Relaxed structures from a DFT study of interstitial H in Te (P3121)

They can include metastable forms and reference structures, such as a clean host or a free molecule. Learned potentials proposed many of the starting structures, and made any amorphous part.

A periodic cell (HTe117, charge -1), relaxed in r2SCAN+rVV10:
118
Lattice="11.1806 11.6192 5.9455 -11.1806 11.6192 -5.9455 -6.7084 11.6192 11.8911" pbc="T T T"
Te -9.998 11.638 -3.969
Te -5.074 8.769 -1.956
Te -7.293 12.65 -1.98
Te -9.558 16.493 -1.964
Te -5.076 16.555 -1.97
Te -5.085 6.671 0.026
Te -0.606 6.683 0.028
Te -7.284 10.585 0.022
Te -9.544 14.4 0.027
Te -5.069 14.47 0.034
Te -0.572 14.542 0.012
Te -11.873 18.106 0.048
Te -7.329 18.312 0.009
Te -2.821 18.343 0.019
Te -0.594 22.213 -0.001
Te -2.774 10.577 0.059
Te 1.181 15.784 1.915
Te -1.07 3.847 1.99
Te 3.417 3.858 2
Te -3.293 7.718 2
Te 1.173 7.705 2.025
Te -5.494 11.63 1.988
Te 3.383 11.64 1.997
Te -0.951 11.652 2.042
Te -12.298 15.369 1.989
Te -7.787 15.434 2.014
Te -3.28 15.506 1.999
Te -14.487 19.341 1.979
Te -5.564 19.361 1.978
Te 3.409 19.402 1.995
Te -1.067 19.453 1.989
Te -3.322 23.215 1.981
Te -10.118 18.894 2.139
Te 1.621 12.932 3.769
Te 3.864 16.571 3.947
Te -0.612 16.682 3.919
Te -7.363 20.387 3.947
Te -5.118 24.276 3.942
Te -2.876 4.877 3.951
Te -5.075 8.796 3.956
Te 3.816 8.804 3.973
Te -7.304 12.649 3.97
Te 6.089 12.624 3.975
Te -2.791 12.662 3.974
Te -9.614 16.371 4.043
Te -5.075 16.538 3.974
Te -11.803 20.276 4.006
Te -2.873 20.443 3.97
Te 1.643 20.459 3.967
Te -0.611 24.276 3.962
Te -0.579 8.692 4.057
Te 3.728 14.379 5.839
Te -0.566 14.507 5.879
Te -7.34 18.313 5.946
Te -13.999 22.19 5.928
Te -5.119 22.183 5.941
Te -2.898 26.005 5.936
Te -7.329 26.054 5.946
Te 1.534 10.524 5.988
Te 6.072 10.547 5.958
Te -7.279 10.58 5.961
Te -2.823 10.577 5.954
Te -9.514 14.313 6.047
Te 8.331 14.423 5.958
Te -5.073 14.461 5.964
Te -11.824 18.244 6.016
Te -2.841 18.339 5.955
Te 1.645 18.349 5.952
Te -9.562 22.182 5.958
Te -0.611 22.196 5.962
H 1.392 9.134 7.031
Te -1.023 11.606 7.911
Te 3.347 11.613 7.903
Te -5.499 11.676 7.923
Te 5.556 15.419 7.872
Te -3.27 15.489 7.931
Te 1.182 15.49 7.904
Te -5.562 19.353 7.925
Te -1.063 19.366 7.94
Te 3.423 19.359 7.946
Te -12.222 23.228 7.933
Te -7.783 23.216 7.943
Te -3.33 23.196 7.926
Te -10.013 27.1 7.946
Te -5.543 27.11 7.914
Te -7.747 15.494 7.959
Te -10.014 19.33 7.958
Te 1.177 23.202 7.95
Te 1.605 12.647 9.912
Te -7.293 12.687 9.896
Te -2.81 12.663 9.894
Te -9.554 16.508 9.922
Te -5.056 16.537 9.911
Te -0.595 16.53 9.907
Te 3.857 16.5 9.89
Te -7.33 20.39 9.925
Te -2.858 20.397 9.919
Te 1.638 20.398 9.929
Te -0.613 24.226 9.938
Te -5.104 24.267 9.903
Te -2.87 28.099 9.916
Te -7.314 28.194 9.89
Te -5.051 32.079 9.875
Te -9.523 24.266 9.957
Te -5.071 14.453 11.906
Te -0.606 14.453 11.903
Te -2.847 18.318 11.913
Te 1.651 18.309 11.915
Te 6.092 18.331 11.888
Te -0.597 22.123 11.926
Te -5.085 22.206 11.908
Te -2.865 26.027 11.915
Te -5.109 29.973 11.91
Te -1.085 19.366 13.898
Te 3.432 19.364 13.883
Te 1.17 23.148 13.91
Te -1.073 27.075 13.887
Te 1.638 20.409 15.866

A periodic cell (HTe54, charge -1), relaxed in r2SCAN+rVV10:
55
Lattice="-13.4167 0 0 -6.7084 -11.6192 0 -6.7084 3.8731 11.8911" pbc="T T T"
Te -18.48 -8.837 0.003
Te -0.609 -1.023 0.018
Te -9.58 -8.979 0.08
Te -10.065 -3.883 1.946
Te -5.625 -3.873 1.884
Te -16.669 -7.726 1.964
Te -12.249 -7.736 1.966
Te -7.746 -7.726 1.982
Te -14.504 -3.812 1.963
Te -7.638 -0.001 2.021
Te -12.035 0.05 2.031
Te -3.029 0.157 2.209
Te -18.422 -6.737 3.921
Te -14.004 -6.712 3.921
Te -9.554 -6.749 3.911
Te -7.37 -2.876 3.871
Te -16.276 -2.756 3.892
Te -11.788 -2.833 3.918
Te -9.424 1.041 3.938
Te -5.065 1.043 3.895
Te -13.726 1.128 3.98
Te -18.443 -8.87 5.919
Te -14.05 -8.83 5.926
Te -9.594 -8.849 5.909
Te -16.286 -4.917 5.912
Te -11.826 -4.937 5.922
Te -7.36 -4.947 5.899
Te -5.211 -1.083 5.87
Te -14.024 -1.045 5.923
Te -9.584 -1.044 5.96
Te -21.192 -7.802 7.906
Te -16.639 -7.726 7.941
Te -12.233 -7.733 7.933
Te -18.976 -3.878 7.896
Te -14.523 -3.859 7.91
Te -10.013 -3.857 7.907
Te -16.853 -0.048 7.872
Te -12.282 -0.023 7.94
Te -7.757 0.024 7.944
Te -14.367 0.784 9.749
Te -22.919 -6.776 9.875
Te -18.443 -6.763 9.873
Te -13.962 -6.713 9.909
Te -16.337 -2.988 9.889
Te -20.742 -2.878 9.856
Te -11.771 -2.866 9.869
Te -18.601 1.032 9.856
Te -9.563 1.09 9.877
H -12.866 1.893 10.795
Te -14.19 -1.217 11.833
Te -11.756 2.753 11.848
Te -20.746 -4.986 11.881
Te -18.594 -1.082 11.857
Te -9.583 -1.024 11.868
Te -16.286 2.762 11.852

A periodic cell (HTe117, charge -1), relaxed in r2SCAN+rVV10:
118
Lattice="11.1806 11.6192 5.9455 -11.1806 11.6192 -5.9455 -6.7084 11.6192 11.8911" pbc="T T T"
Te -10.067 11.484 -4.022
Te -7.63 12.33 -2.122
Te -5.057 8.764 -1.968
Te -9.515 16.481 -1.979
Te -5.046 16.49 -1.988
H -6.168 13.561 -1.085
Te -0.712 22.132 -0.077
Te -5.035 6.695 0.025
Te -0.573 6.708 0.008
Te -7.396 10.402 -0.005
Te -2.81 10.617 0.019
Te -9.522 14.417 0.003
Te -5.04 14.392 -0.049
Te -11.752 18.345 0.007
Te -7.287 18.301 0.005
Te -0.555 14.51 0.091
Te -2.835 18.185 0.094
Te -5.557 11.622 1.909
Te -1.03 3.849 1.984
Te 3.429 3.809 1.985
Te 1.213 7.734 1.993
Te -3.235 7.759 2.005
Te 3.458 11.607 1.983
Te -1.033 11.676 1.991
Te -12.192 15.483 1.979
Te -7.681 15.456 1.968
Te 1.345 15.527 2.037
Te -5.504 19.345 1.991
Te 3.449 19.338 1.984
Te -14.431 19.38 1.994
Te -9.959 19.36 1.989
Te -1.019 19.361 1.995
Te -3.274 23.198 1.971
Te -3.018 15.625 2.203
Te -7.298 12.65 3.928
Te -2.804 12.817 3.915
Te -0.618 24.209 3.943
Te -2.794 4.912 3.966
Te -5.001 8.824 3.967
Te -0.563 8.808 3.972
Te 3.887 8.752 3.959
Te 6.144 12.624 3.958
Te 1.686 12.661 3.968
Te -9.48 16.507 3.951
Te -5.009 16.531 3.972
Te 3.975 16.524 3.976
Te 1.647 20.309 3.98
Te -11.751 20.404 3.959
Te -7.295 20.391 3.971
Te -2.819 20.369 3.966
Te -5.045 24.255 3.967
Te -0.34 16.628 4.051
Te 6.099 10.546 5.944
Te -7.311 10.564 5.919
Te 1.663 10.579 5.948
Te -2.826 10.655 5.898
Te -9.508 14.443 5.943
Te 8.361 14.442 5.949
Te -11.756 18.336 5.948
Te -2.829 18.293 5.948
Te -14.054 22.133 5.879
Te -2.804 26.069 5.946
Te 3.931 14.447 5.969
Te -5.046 14.454 5.951
Te -0.5 14.499 5.973
Te 1.669 18.201 5.951
Te -7.324 18.325 5.959
Te -9.544 22.22 5.987
Te -5.059 22.186 5.955
Te -0.617 22.163 5.953
Te -7.268 26.074 5.969
Te -5.531 11.59 7.906
Te -1.051 11.636 7.898
Te 3.447 11.61 7.94
Te -7.731 15.489 7.925
Te -3.272 15.478 7.943
Te -5.528 19.346 7.933
Te -1.032 19.333 7.933
Te -9.974 19.363 7.94
Te -12.323 23.157 7.901
Te -3.291 23.229 7.94
Te 1.18 23.206 7.926
Te -9.971 27.087 7.924
Te 1.265 15.481 7.984
Te 5.71 15.488 7.951
Te 3.474 19.356 7.97
Te -7.758 23.25 7.961
Te -5.507 27.121 7.954
Te -7.324 12.619 9.878
Te -2.842 12.641 9.889
Te 1.667 12.654 9.923
Te -9.517 16.524 9.911
Te -5.067 16.5 9.921
Te -0.568 16.516 9.929
Te 3.93 16.541 9.931
Te -7.296 20.41 9.914
Te -2.819 20.381 9.902
Te 1.657 20.383 9.915
Te -9.548 24.319 9.942
Te -5.065 24.281 9.931
Te -0.59 24.27 9.907
Te -7.299 28.147 9.947
Te -2.797 28.152 9.9
Te -5.077 32.012 9.903
Te -5.074 14.416 11.897
Te -0.582 14.433 11.9
Te -2.817 18.317 11.894
Te 1.654 18.306 11.894
Te 6.148 18.372 11.904
Te -5.047 22.2 11.903
Te -0.592 22.191 11.891
Te -2.793 26.083 11.895
Te -5.056 29.934 11.895
Te -1.02 19.342 13.873
Te 3.403 19.34 13.902
Te 1.207 23.205 13.863
Te -0.974 27.102 13.868
Te 1.578 20.269 15.882

A periodic cell (HTe54, charge +1), relaxed in HSE06:
55
Lattice="-13.4167 0 0 -6.7084 -11.6192 0 -6.7084 3.8731 11.8911" pbc="T T T"
Te -9.567 -8.755 0.005
Te -5.087 -8.775 0.018
Te -13.983 -8.711 0.009
Te -7.291 -4.951 0.012
Te -11.788 -4.892 0.014
Te -2.845 -4.907 0.002
H -10.632 -0.46 0.668
Te -16.756 -7.735 1.986
Te -12.275 -7.692 1.998
Te -7.828 -7.73 1.985
Te -14.543 -3.853 1.979
Te -5.55 -3.869 1.975
Te -10.057 -3.844 1.98
Te -12.51 0.018 2.023
Te -3.399 0.026 1.979
Te -7.627 0.127 2.114
Te -18.475 -6.72 3.933
Te -14.013 -6.699 3.944
Te -9.533 -6.704 3.94
Te -16.259 -2.852 3.936
Te -7.259 -2.849 3.932
Te -11.764 -2.878 3.953
Te -9.507 1.024 3.957
Te -5.098 1.041 3.966
Te -14.143 1.071 4.013
Te -18.502 -8.757 5.943
Te -16.268 -4.888 5.948
Te -7.286 -4.874 5.939
Te -14.039 -8.742 5.965
Te -9.548 -8.737 5.952
Te -11.799 -4.923 5.953
Te -14.065 -1.032 5.956
Te -9.519 -1.019 5.954
Te -5.092 -1.027 5.972
Te -21.184 -7.713 7.897
Te -16.774 -7.721 7.927
Te -14.535 -3.857 7.927
Te -10.031 -3.905 7.934
Te -18.973 -3.836 7.929
Te -16.773 0.026 7.941
Te -12.239 -0.041 7.87
Te -7.797 0.022 7.935
Te -12.332 -7.717 7.953
Te -22.887 -6.584 9.784
Te -13.938 0.887 9.843
Te -18.49 -6.698 9.874
Te -14.06 -6.702 9.891
Te -11.759 -2.893 9.899
Te -20.692 -2.821 9.883
Te -16.24 -2.844 9.89
Te -18.456 1.036 9.921
Te -9.545 0.998 9.874
Te -15.925 2.906 11.811
Te -7.443 2.848 11.888
Te -11.825 2.867 11.881

A periodic cell (HTe54, net moment 1 μB), relaxed in HSE06:
55
Lattice="-13.4167 0 0 -6.7084 -11.6192 0 -6.7084 3.8731 11.8911" pbc="T T T"
Te -13.959 -8.754 0.002
Te -9.495 -8.765 0.017
Te -16.209 -4.889 0.011
Te -13.977 -1.076 0.019
Te -9.495 -1.009 0
Te -5.035 -1.04 0.024
Te -7.771 -7.505 1.902
Te -12.248 0.071 1.918
Te -16.719 -7.712 1.971
Te -12.233 -7.714 1.979
Te -14.485 -3.882 2.006
Te -10.014 -3.781 1.986
Te -5.514 -3.813 1.983
Te -7.758 0.036 1.979
Te -3.277 0.02 1.98
Te -20.682 -10.256 3.651
Te -18.425 -6.684 3.92
Te -13.946 -6.739 3.942
Te -9.49 -6.607 3.917
Te -7.227 -2.802 3.941
Te -9.478 1.033 3.934
Te -4.985 1.028 3.941
Te -16.166 -2.914 3.999
Te -11.743 -2.84 3.966
H -13.948 -0.034 4.938
Te -18.517 -8.787 5.913
Te -13.963 -8.789 5.946
Te -22.874 -8.7 5.91
Te -20.668 -4.851 5.946
Te -16.27 -5.046 5.983
Te -11.719 -4.907 5.958
Te -18.423 -1.004 5.96
Te -9.496 -1.006 5.951
Te -14.015 -1.396 6.253
Te -16.762 -7.804 7.918
Te -21.168 -7.691 7.913
Te -12.233 -7.749 7.922
Te -18.942 -3.845 7.937
Te -9.994 -3.845 7.926
Te -16.69 0.021 7.941
Te -12.276 -0.006 7.946
Te -7.761 0.03 7.93
Te -14.518 -4.117 8.016
Te -13.968 -6.783 9.893
Te -22.886 -6.704 9.875
Te -18.41 -6.737 9.902
Te -16.187 -2.901 9.896
Te -20.649 -2.822 9.89
Te -11.71 -2.836 9.877
Te -9.484 1.038 9.884
Te -18.421 1.067 9.873
Te -13.967 1.084 9.87
Te -25.149 -4.874 11.877
Te -18.419 -0.982 11.883
Te -13.977 -0.954 11.884

A periodic cell (HTe54, charge -1), relaxed in HSE06:
55
Lattice="-13.4167 0 0 -6.7084 -11.6192 0 -6.7084 3.8731 11.8911" pbc="T T T"
Te -16.214 -4.894 0.018
Te -7.264 -4.804 0
Te -13.981 -1.112 0.046
Te -5.006 -1.052 0.047
Te -9.494 -0.997 0
Te -9.454 -8.757 0.054
Te -7.731 -7.412 1.904
Te -12.269 0.072 1.946
Te -16.748 -7.708 1.96
Te -12.222 -7.695 1.977
Te -14.497 -3.877 2.017
Te -5.493 -3.776 1.982
Te -10.021 -3.716 1.989
Te -3.212 0.012 2.011
Te -7.755 0.06 1.971
Te -20.719 -10.263 3.692
Te -18.436 -6.681 3.911
Te -13.942 -6.734 3.942
Te -9.46 -6.541 3.879
Te -7.205 -2.775 3.934
Te -9.486 1.049 3.924
Te -4.951 1.031 3.94
Te -16.146 -2.93 4.029
Te -11.775 -2.781 3.974
H -14.043 -0.082 4.954
Te -18.628 -8.903 5.879
Te -13.957 -8.795 5.942
Te -9.436 -8.667 5.892
Te -11.698 -4.885 5.945
Te -20.648 -4.836 5.941
Te -9.497 -0.988 5.944
Te -16.308 -5.169 6.034
Te -18.389 -0.988 5.967
Te -14.059 -1.454 6.255
Te -16.826 -7.898 7.898
Te -12.242 -7.762 7.926
Te -21.161 -7.682 7.905
Te -18.923 -3.846 7.94
Te -9.999 -3.825 7.917
Te -16.64 0.031 7.936
Te -12.306 0.041 7.881
Te -7.762 0.037 7.933
Te -14.558 -4.267 8.032
Te -18.387 -6.765 9.906
Te -14.008 -6.818 9.89
Te -22.875 -6.685 9.869
Te -16.155 -2.943 9.893
Te -20.63 -2.807 9.889
Te -11.717 -2.824 9.858
Te -9.49 1.047 9.88
Te -18.398 1.083 9.864
Te -13.955 1.113 9.851
Te -20.644 -4.872 11.89
Te -11.755 -4.878 11.864
Te -18.386 -0.959 11.878

A periodic cell (HTe54, charge +1), relaxed in DD-RSH-CAM:
55
Lattice="-13.4167 0 0 -6.7084 -11.6192 0 -6.7084 3.8731 11.8911" pbc="T T T"
Te -9.579 -8.777 0.003
Te -5.109 -8.8 0.015
Te -14.001 -8.741 0.009
Te -7.304 -4.97 0.002
Te -11.804 -4.914 0.011
Te -2.857 -4.933 0.001
Te -0.741 -1.043 0.003
H -10.674 -0.478 0.72
Te -16.739 -7.731 1.987
Te -12.258 -7.691 1.998
Te -7.81 -7.718 1.99
Te -14.522 -3.854 1.981
Te -10.034 -3.854 1.989
Te -5.532 -3.867 1.975
Te -12.5 0.04 2.028
Te -3.372 0.028 1.986
Te -7.628 0.11 2.097
Te -18.485 -6.692 3.935
Te -14.021 -6.678 3.943
Te -9.537 -6.678 3.943
Te -16.265 -2.831 3.937
Te -11.776 -2.849 3.947
Te -7.265 -2.829 3.937
Te -9.508 1.056 3.949
Te -14.167 1.109 4.032
Te -5.104 1.062 3.963
Te -18.516 -8.77 5.947
Te -16.279 -4.91 5.948
Te -11.811 -4.937 5.949
Te -7.301 -4.895 5.939
Te -9.535 -1.036 5.946
Te -14.051 -8.764 5.965
Te -9.547 -8.764 5.951
Te -14.079 -1.05 5.953
Te -5.102 -1.046 5.968
Te -21.152 -7.7 7.902
Te -16.747 -7.714 7.926
Te -12.309 -7.711 7.947
Te -14.51 -3.853 7.926
Te -10.011 -3.901 7.936
Te -18.948 -3.83 7.926
Te -16.738 0.022 7.937
Te -12.205 -0.043 7.861
Te -7.772 0.023 7.93
Te -22.897 -6.585 9.791
Te -13.928 0.911 9.832
Te -18.495 -6.682 9.875
Te -14.065 -6.685 9.888
Te -11.765 -2.876 9.899
Te -20.7 -2.806 9.879
Te -16.249 -2.824 9.886
Te -18.469 1.043 9.9
Te -9.538 1.019 9.871
Te -15.959 2.865 11.814
Te -11.825 2.841 11.89

A periodic cell (HTe54, net moment 1 μB), relaxed in DD-RSH-CAM:
55
Lattice="-13.4167 0 0 -6.7084 -11.6192 0 -6.7084 3.8731 11.8911" pbc="T T T"
Te -13.973 -8.772 0.004
Te -9.505 -8.786 0.023
Te -16.222 -4.904 0.014
Te -7.277 -4.857 -0.001
Te -13.989 -1.082 0.021
Te -5.044 -1.061 0.028
Te -9.508 -1.03 0.001
Te -7.747 -7.517 1.912
Te -12.232 0.072 1.93
Te -16.697 -7.704 1.974
Te -12.214 -7.715 1.983
Te -14.462 -3.875 2.006
Te -9.996 -3.785 1.986
Te -5.495 -3.814 1.984
Te -7.741 0.038 1.979
Te -3.258 0.01 1.991
Te -20.699 -10.255 3.671
Te -18.426 -6.664 3.925
Te -13.954 -6.717 3.945
Te -9.491 -6.589 3.91
Te -7.235 -2.783 3.935
Te -4.995 1.048 3.941
Te -9.484 1.052 3.936
Te -16.176 -2.9 3.997
Te -11.75 -2.817 3.965
H -13.957 -0.036 4.935
Te -18.534 -8.813 5.915
Te -22.885 -8.712 5.909
Te -20.677 -4.864 5.945
Te -9.505 -1.025 5.949
Te -13.973 -8.807 5.951
Te -16.284 -5.069 5.988
Te -11.723 -4.926 5.954
Te -18.438 -1.019 5.961
Te -14.039 -1.397 6.23
Te -16.746 -7.803 7.916
Te -21.146 -7.692 7.914
Te -12.213 -7.749 7.927
Te -18.919 -3.838 7.934
Te -9.972 -3.846 7.926
Te -16.668 0.028 7.934
Te -12.261 -0.004 7.93
Te -7.744 0.028 7.931
Te -14.502 -4.111 8.005
Te -13.98 -6.753 9.882
Te -22.895 -6.692 9.875
Te -18.413 -6.712 9.905
Te -16.188 -2.885 9.893
Te -20.658 -2.807 9.887
Te -11.718 -2.817 9.873
Te -18.429 1.079 9.872
Te -13.97 1.092 9.867
Te -9.492 1.057 9.882
Te -25.162 -4.891 11.88
Te -18.43 -1.006 11.88

A periodic cell (HTe54, charge -1), relaxed in DD-RSH-CAM:
55
Lattice="-13.4167 0 0 -6.7084 -11.6192 0 -6.7084 3.8731 11.8911" pbc="T T T"
Te -13.963 -8.788 0.006
Te -9.485 -8.807 0.043
Te -16.222 -4.922 0.022
Te -7.276 -4.871 0.014
Te -14.007 -1.118 0.035
Te -5.038 -1.093 0.047
Te -9.514 -1.041 0.006
Te -7.702 -7.434 1.904
Te -12.259 0.081 1.947
Te -16.722 -7.704 1.968
Te -12.207 -7.702 1.979
Te -14.478 -3.868 2.013
Te -5.464 -3.765 1.981
Te -9.995 -3.731 1.98
Te -3.211 0.037 1.998
Te -7.742 0.057 1.974
Te -20.726 -10.217 3.706
Te -13.955 -6.716 3.946
Te -18.429 -6.647 3.919
Te -9.457 -6.518 3.875
Te -7.209 -2.739 3.923
Te -9.495 1.079 3.931
Te -4.964 1.068 3.938
Te -16.151 -2.896 4.026
Te -11.771 -2.771 3.966
H -14.051 -0.078 4.95
Te -18.629 -8.932 5.907
Te -9.451 -8.682 5.899
Te -20.654 -4.846 5.933
Te -9.505 -1.015 5.941
Te -13.965 -8.82 5.952
Te -16.326 -5.198 6.032
Te -11.705 -4.914 5.951
Te -18.407 -1.008 5.963
Te -14.086 -1.485 6.214
Te -16.788 -7.87 7.909
Te -12.213 -7.76 7.93
Te -21.137 -7.682 7.907
Te -18.902 -3.839 7.933
Te -9.966 -3.821 7.919
Te -16.63 0.03 7.934
Te -12.293 0.028 7.875
Te -7.74 0.042 7.931
Te -14.531 -4.223 8.027
Te -14.005 -6.755 9.879
Te -22.88 -6.672 9.864
Te -18.4 -6.734 9.912
Te -16.167 -2.923 9.908
Te -20.636 -2.782 9.879
Te -11.702 -2.798 9.866
Te -18.413 1.097 9.861
Te -13.964 1.103 9.858
Te -9.491 1.081 9.875
Te -25.175 -4.907 11.874
Te -18.417 -1.008 11.876

A periodic cell (HTe54, charge +1), relaxed in HSE06:
55
Lattice="-13.4167 0 0 -6.7084 -11.6192 0 -6.7084 3.8731 11.8911" pbc="T T T"
Te -18.449 -8.795 0.021
Te -13.982 -8.761 0.031
Te -9.533 -8.762 0.012
Te -16.217 -4.923 0.018
Te -7.252 -4.911 0.001
Te -13.983 -1.095 0.016
Te -5.067 -1.071 0.017
Te -9.487 -1.025 0.014
Te -12.145 -0.099 1.922
Te -16.718 -7.75 2
Te -12.266 -7.718 2.006
Te -7.779 -7.726 1.974
Te -14.479 -3.895 1.996
Te -9.978 -3.893 1.966
Te -5.513 -3.866 1.987
Te -7.753 0.005 1.997
Te -3.325 -0.014 1.977
Te -9.481 -6.524 3.816
Te -18.444 -6.747 3.945
Te -7.232 -2.841 3.933
Te -13.856 0.815 3.912
Te -9.485 0.988 3.945
Te -5.005 1.003 3.948
Te -13.992 -6.73 3.959
Te -16.192 -2.888 3.954
Te -11.701 -2.916 3.954
H -21.882 -9.438 5.3
Te -18.464 -8.801 5.949
Te -14.058 -8.798 5.96
Te -20.666 -4.854 5.957
Te -16.237 -4.925 5.964
Te -11.721 -4.936 5.97
Te -13.935 -1.148 5.968
Te -9.502 -1.054 5.96
Te -18.458 -1.04 5.951
Te -9.643 -8.457 6.057
Te -16.767 -7.757 7.933
Te -14.495 -3.899 7.948
Te -18.94 -3.845 7.944
Te -16.722 0.011 7.912
Te -12.202 -0.042 7.932
Te -7.774 -0.006 7.936
Te -12.406 -7.761 7.994
Te -21.095 -7.635 8.038
Te -9.981 -3.879 7.951
Te -18.5 -6.755 9.89
Te -22.896 -6.692 9.93
Te -16.199 -2.857 9.892
Te -11.716 -2.885 9.898
Te -20.666 -2.845 9.899
Te -18.426 0.996 9.882
Te -13.931 0.972 9.875
Te -9.492 0.989 9.896
Te -14.05 -6.738 9.962
Te -18.456 -1.056 11.886

A periodic cell (HTe54, charge +1), relaxed in r2SCAN+rVV10:
55
Lattice="-13.4167 0 0 -6.7084 -11.6192 0 -6.7084 3.8731 11.8911" pbc="T T T"
Te -18.461 -8.816 0.016
Te -14 -8.789 0.03
Te -9.55 -8.792 0.019
Te -16.238 -4.951 0.018
Te -7.272 -4.941 0.004
Te -14 -1.12 0.016
Te -5.08 -1.098 0.017
Te -9.515 -1.044 0.009
Te -12.088 -0.098 1.907
Te -16.674 -7.741 2.004
Te -12.23 -7.716 2.011
Te -7.738 -7.733 1.993
Te -14.445 -3.886 2.002
Te -9.944 -3.884 1.969
Te -5.475 -3.862 1.996
Te -7.715 0.011 2
Te -3.286 -0.008 1.983
Te -9.492 -6.537 3.838
Te -18.455 -6.722 3.944
Te -7.244 -2.821 3.938
Te -13.862 0.864 3.912
Te -9.491 1.018 3.942
Te -5.024 1.024 3.943
Te -14.002 -6.7 3.958
Te -16.21 -2.86 3.956
Te -11.715 -2.881 3.951
H -21.908 -9.489 5.237
Te -18.485 -8.838 5.951
Te -14.071 -8.827 5.963
Te -9.654 -8.559 6.04
Te -16.261 -4.959 5.964
Te -11.75 -4.957 5.962
Te -20.686 -4.897 5.959
Te -13.963 -1.161 5.964
Te -18.481 -1.075 5.954
Te -9.522 -1.084 5.962
Te -16.736 -7.752 7.936
Te -16.692 0.015 7.918
Te -12.167 -0.032 7.933
Te -7.74 0 7.942
Te -21.077 -7.653 8.029
Te -12.372 -7.741 7.999
Te -14.471 -3.884 7.954
Te -9.952 -3.869 7.951
Te -18.907 -3.843 7.95
Te -22.914 -6.654 9.913
Te -18.507 -6.72 9.892
Te -20.682 -2.813 9.897
Te -16.218 -2.824 9.896
Te -11.731 -2.847 9.897
Te -18.447 1.031 9.884
Te -13.943 1 9.877
Te -9.508 1.022 9.896
Te -14.066 -6.701 9.967
Te -18.48 -1.081 11.889
